Crystal record: SbNbBi2Cl2 (P3m1)

SbNbBi2Cl2 was built from SbNbP2Cl2 (P3m1; itself made from WS2 by substitution) by replacing P by Bi.

Method
We optimised the atoms and lattice with plane-wave PBE+D3(BJ) in VASP, keeping the symmetry.

Computing times, on virtual CPUs of a shared server
Method | k-points | One run
PBE+D3(BJ) (VASP) | 12×12×3 | 4.2 min on 1 CPU
r2SCAN (VASP) | 12×12×3 | 10 min on 2 CPUs
One run is the wall time to compute the 6-atom cell from scratch, at fixed geometry with those k-points, plus any analysis of its bands, orbitals and charges, which differs between methods.

The cell's proportions changed by 30% as it relaxed. A machine-learned potential finds that this structure, once disturbed, distorts and gains at least 41 meV per atom. The density of states is a broadened average over interpolated bands, and can be 20% or more from the value at the Fermi level itself.

Properties
Method | Formation energy (eV/atom) | Volume per atom (Å³) | Density of states at E_F (states/eV per atom)
PBE+D3(BJ) | −0.309 | 24.31 | 0.56

It has no band gap in PBE+D3(BJ), and the states at the Fermi level are mainly Nb d and Bi p.

Structure
data_SbNbBi2Cl2
_symmetry_space_group_name_H-M 'P3m1'
_symmetry_Int_Tables_number 156
_cell_length_a 3.321
_cell_length_b 3.321
_cell_length_c 15.277
_cell_angle_alpha 90
_cell_angle_beta 90
_cell_angle_gamma 120
loop_
_atom_site_label
_atom_site_fract_x
_atom_site_fract_y
_atom_site_fract_z
Bi1 0.3333 0.6667 0.8972
Bi2 0.6667 0.3333 0.4133
Cl1 0.3333 0.6667 0.6341
Cl2 0.6667 0.3333 0.0861
Nb1 0.6667 0.3333 0.7408
Sb1 0.3333 0.6667 0.2285